Relaxed structures: Fe2HfTiO6

Hydrostatic pressure was applied to Fe2HfTiO6. The atoms and the lattice relaxed at each pressure.

Fe2HfTiO6 (R3), spin-polarized, relaxed in LDA (VASP) (doubtful: the run may have ended in a false, metastable or unconverged electronic or spin state):
{"group": "R3", "cell": {"a": 4.938, "c": 14.077}, "sites": [["Fe", "3a", 0, 0, 0.2082], ["Fe", "3a", 0, 0, 0.6968], ["Hf", "3a", 0, 0, 0.5055], ["O", "9b", 0.0063, 0.3157, 0.6108], ["O", "9b", 0.0289, 0.686, 0.7707], ["Ti", "3a", 0, 0, 0.0121]]}

Fe2HfTiO6 (R3), at 1.5 GPa, spin-polarized, relaxed in LDA (VASP):
{"group": "R3", "cell": {"a": 4.822, "c": 14.07}, "sites": [["Fe", "3a", 0, 0, 0.1982], ["Fe", "3a", 0, 0, 0.6971], ["Hf", "3a", 0, 0, 0.5103], ["O", "9b", 0.0135, 0.3336, 0.2773], ["O", "9b", 0.0335, 0.6883, 0.7729], ["Ti", "3a", 0, 0, 0.011]]}

Fe2HfTiO6 (R3), at 3 GPa, spin-polarized, relaxed in LDA (VASP):
{"group": "R3", "cell": {"a": 4.812, "c": 14.051}, "sites": [["Fe", "3a", 0, 0, 0.1981], ["Fe", "3a", 0, 0, 0.697], ["Hf", "3a", 0, 0, 0.5103], ["O", "9b", 0.0003, 0.347, 0.944], ["O", "9b", 0.0335, 0.6888, 0.7729], ["Ti", "3a", 0, 0, 0.011]]}

Fe2HfTiO6 (R3), at 4.5 GPa, spin-polarized, relaxed in LDA (VASP):
{"group": "R3", "cell": {"a": 4.802, "c": 14.033}, "sites": [["Fe", "3a", 0, 0, 0.3031], ["Fe", "3a", 0, 0, 0.802], ["Hf", "3a", 0, 0, 0.4897], ["O", "9b", 0.011, 0.6442, 0.5604], ["O", "9b", 0.0141, 0.3342, 0.3893], ["Ti", "3a", 0, 0, 0.989]]}
